Relaxed structures: Y4GeBi2Te

In Y4GeBi2Te, one Te atom in 4 was replaced by As, Sb or I. All runs used one cell of 32 atoms, in which the atoms and the lattice relaxed.

Y4GeBi2Te (P2/m), relaxed in r2SCAN:
{"group": "P2/m", "cell": {"a": 7.577, "b": 4.362, "c": 7.579, "beta": 109.2}, "sites": [["Bi", "1e", 0.5, 0.5, 0], ["Bi", "1g", 0.5, 0, 0.5], ["Ge", "1a", 0, 0, 0], ["Te", "1f", 0, 0.5, 0.5], ["Y", "2m", 0.2422, 0, 0.7653], ["Y", "2n", 0.2332, 0.5, 0.2314]]}

Y4GeBi2Te (P2/m), relaxed in PBEsol:
{"group": "P2/m", "cell": {"a": 7.459, "b": 4.294, "c": 7.49, "beta": 109.22}, "sites": [["Bi", "1f", 0, 0.5, 0.5], ["Bi", "1g", 0.5, 0, 0.5], ["Ge", "1a", 0, 0, 0], ["Te", "1e", 0.5, 0.5, 0], ["Y", "2m", 0.2369, 0, 0.7594], ["Y", "2n", 0.2322, 0.5, 0.2324]]}

Y4GeBi2Te (P2/m), relaxed in HSE06:
{"group": "P2/m", "cell": {"a": 7.556, "b": 4.354, "c": 7.557, "beta": 109.2}, "sites": [["Bi", "1f", 0, 0.5, 0.5], ["Bi", "1g", 0.5, 0, 0.5], ["Ge", "1a", 0, 0, 0], ["Te", "1e", 0.5, 0.5, 0], ["Y", "2m", 0.2348, 0, 0.7575], ["Y", "2n", 0.2317, 0.5, 0.2335]]}

As substituting for Te in Y4GeBi2Te (P2/m), 1 in 4, relaxed in r2SCAN:
{"group": "C2/m", "cell": {"a": 15.075, "b": 17.36, "c": 8.744, "beta": 125.2}, "sites": [["As", "2a", 0, 0, 0], ["Bi", "2c", 0, 0, 0.5], ["Bi", "2d", 0, 0.5, 0.5], ["Bi", "4h", 0, 0.2449, 0.5], ["Bi", "8j", 0.249, 0.3748, 0.4984], ["Ge", "8j", 0.2496, 0.1249, 0.0006], ["Te", "2b", 0, 0.5, 0], ["Te", "4g", 0, 0.2503, 0], ["Y", "4i", 0.2418, 0, 0.2272], ["Y", "4i", 0.2494, 0, 0.7681], ["Y", "8j", 0.0098, 0.1187, 0.7692], ["Y", "8j", 0.0121, 0.3738, 0.7553], ["Y", "8j", 0.2485, 0.2495, 0.7666]]}

As substituting for Te in Y4GeBi2Te (P2/m), 1 in 4, relaxed in PBEsol:
{"group": "C2/m", "cell": {"a": 14.846, "b": 17.117, "c": 8.619, "beta": 125.08}, "sites": [["As", "2a", 0, 0, 0], ["Bi", "2c", 0, 0, 0.5], ["Bi", "2d", 0, 0.5, 0.5], ["Bi", "4h", 0, 0.2445, 0.5], ["Bi", "8j", 0.249, 0.3747, 0.4984], ["Ge", "8j", 0.2496, 0.1249, 0.0005], ["Te", "2b", 0, 0.5, 0], ["Te", "4g", 0, 0.2502, 0], ["Y", "4i", 0.2416, 0, 0.2268], ["Y", "4i", 0.2499, 0.5, 0.2315], ["Y", "8j", 0.0095, 0.1188, 0.7702], ["Y", "8j", 0.0117, 0.3736, 0.7568], ["Y", "8j", 0.2495, 0.2497, 0.7674]]}

As substituting for Te in Y4GeBi2Te (P2/m), 1 in 4, relaxed in HSE06:
{"group": "C2/m", "cell": {"a": 15.034, "b": 17.317, "c": 8.726, "beta": 125.17}, "sites": [["As", "2a", 0, 0, 0], ["Bi", "2c", 0, 0, 0.5], ["Bi", "2d", 0, 0.5, 0.5], ["Bi", "4h", 0, 0.2447, 0.5], ["Bi", "8j", 0.2488, 0.3747, 0.4982], ["Ge", "8j", 0.2496, 0.1249, 0.0005], ["Te", "2b", 0, 0.5, 0], ["Te", "4g", 0, 0.2503, 0], ["Y", "4i", 0.2419, 0, 0.2275], ["Y", "4i", 0.2494, 0, 0.7679], ["Y", "8j", 0.0096, 0.1187, 0.7689], ["Y", "8j", 0.012, 0.3737, 0.755], ["Y", "8j", 0.2485, 0.2495, 0.7664]]}

Sb substituting for Te in Y4GeBi2Te (P2/m), 1 in 4, relaxed in r2SCAN:
{"group": "C2/m", "cell": {"a": 15.16, "b": 17.431, "c": 8.784, "beta": 125.32}, "sites": [["Bi", "2c", 0, 0, 0.5], ["Bi", "2d", 0, 0.5, 0.5], ["Bi", "4h", 0, 0.2485, 0.5], ["Bi", "8j", 0.249, 0.3747, 0.4981], ["Ge", "8j", 0.2493, 0.3747, 0.9997], ["Sb", "2a", 0, 0, 0], ["Te", "2b", 0, 0.5, 0], ["Te", "4g", 0, 0.2504, 0], ["Y", "4i", 0.2482, 0, 0.232], ["Y", "4i", 0.2493, 0, 0.7675], ["Y", "8j", 0.0107, 0.1228, 0.7616], ["Y", "8j", 0.0118, 0.3745, 0.7574], ["Y", "8j", 0.2489, 0.2498, 0.7668]]}

Sb substituting for Te in Y4GeBi2Te (P2/m), 1 in 4, relaxed in PBEsol:
{"group": "C2/m", "cell": {"a": 14.934, "b": 17.186, "c": 8.655, "beta": 125.25}, "sites": [["Bi", "2c", 0, 0, 0.5], ["Bi", "2d", 0, 0.5, 0.5], ["Bi", "4h", 0, 0.2486, 0.5], ["Bi", "8j", 0.2492, 0.3748, 0.4986], ["Ge", "8j", 0.2494, 0.3748, 0.9998], ["Sb", "2a", 0, 0, 0], ["Te", "2b", 0, 0.5, 0], ["Te", "4g", 0, 0.2502, 0], ["Y", "4i", 0.2481, 0, 0.2317], ["Y", "4i", 0.2499, 0, 0.768], ["Y", "8j", 0.0104, 0.1233, 0.7622], ["Y", "8j", 0.0113, 0.3745, 0.7589], ["Y", "8j", 0.2498, 0.2499, 0.7675]]}

Sb substituting for Te in Y4GeBi2Te (P2/m), 1 in 4, relaxed in HSE06:
{"group": "C2/m", "cell": {"a": 15.119, "b": 17.387, "c": 8.763, "beta": 125.32}, "sites": [["Bi", "2c", 0, 0, 0.5], ["Bi", "2d", 0, 0.5, 0.5], ["Bi", "4h", 0, 0.2484, 0.5], ["Bi", "8j", 0.2489, 0.3747, 0.498], ["Ge", "8j", 0.2493, 0.3747, 0.9997], ["Sb", "2a", 0, 0, 0], ["Te", "2b", 0, 0.5, 0], ["Te", "4g", 0, 0.2503, 0], ["Y", "4i", 0.2482, 0, 0.2323], ["Y", "4i", 0.2493, 0, 0.7672], ["Y", "8j", 0.0105, 0.1228, 0.7613], ["Y", "8j", 0.0116, 0.3745, 0.7571], ["Y", "8j", 0.249, 0.2498, 0.7666]]}

I substituting for Te in Y4GeBi2Te (P2/m), 1 in 4, relaxed in r2SCAN:
{"group": "C2/m", "cell": {"a": 15.148, "b": 17.457, "c": 8.798, "beta": 125.39}, "sites": [["Bi", "2a", 0, 0, 0], ["Bi", "2b", 0, 0.5, 0], ["Bi", "4g", 0, 0.247, 0], ["Bi", "8j", 0.2486, 0.3755, 0.4996], ["Ge", "8j", 0.2495, 0.3752, 0.9994], ["I", "2d", 0, 0.5, 0.5], ["Te", "2c", 0, 0, 0.5], ["Te", "4h", 0, 0.2506, 0.5], ["Y", "4i", 0.2445, 0, 0.2242], ["Y", "4i", 0.2487, 0.5, 0.2312], ["Y", "8j", 0.0112, 0.1242, 0.7626], ["Y", "8j", 0.0125, 0.3713, 0.7736], ["Y", "8j", 0.2497, 0.2495, 0.2321]]}

I substituting for Te in Y4GeBi2Te (P2/m), 1 in 4, relaxed in PBEsol:
{"group": "C2/m", "cell": {"a": 14.937, "b": 17.202, "c": 8.667, "beta": 125.35}, "sites": [["Bi", "2c", 0, 0, 0.5], ["Bi", "2d", 0, 0.5, 0.5], ["Bi", "4h", 0, 0.2528, 0.5], ["Bi", "8j", 0.2489, 0.1246, 0.498], ["Ge", "8j", 0.2495, 0.1249, 0.9997], ["I", "2a", 0, 0, 0], ["Te", "2b", 0, 0.5, 0], ["Te", "4g", 0, 0.2495, 0], ["Y", "4i", 0.2458, 0.5, 0.7657], ["Y", "4i", 0.2495, 0, 0.7672], ["Y", "8j", 0.0108, 0.3757, 0.7609], ["Y", "8j", 0.012, 0.1283, 0.7535], ["Y", "8j", 0.2498, 0.2496, 0.2321]]}

I substituting for Te in Y4GeBi2Te (P2/m), 1 in 4, relaxed in HSE06:
{"group": "C2/m", "cell": {"a": 15.108, "b": 17.416, "c": 8.775, "beta": 125.42}, "sites": [["Bi", "2a", 0, 0, 0], ["Bi", "2b", 0, 0.5, 0], ["Bi", "4g", 0, 0.2468, 0], ["Bi", "8j", 0.2485, 0.3755, 0.4996], ["Ge", "8j", 0.2495, 0.3752, 0.9994], ["I", "2d", 0, 0.5, 0.5], ["Te", "2c", 0, 0, 0.5], ["Te", "4h", 0, 0.2506, 0.5], ["Y", "4i", 0.2446, 0, 0.2245], ["Y", "4i", 0.2488, 0.5, 0.2315], ["Y", "8j", 0.0109, 0.1242, 0.7623], ["Y", "8j", 0.0123, 0.3712, 0.7736], ["Y", "8j", 0.2497, 0.2495, 0.2324]]}
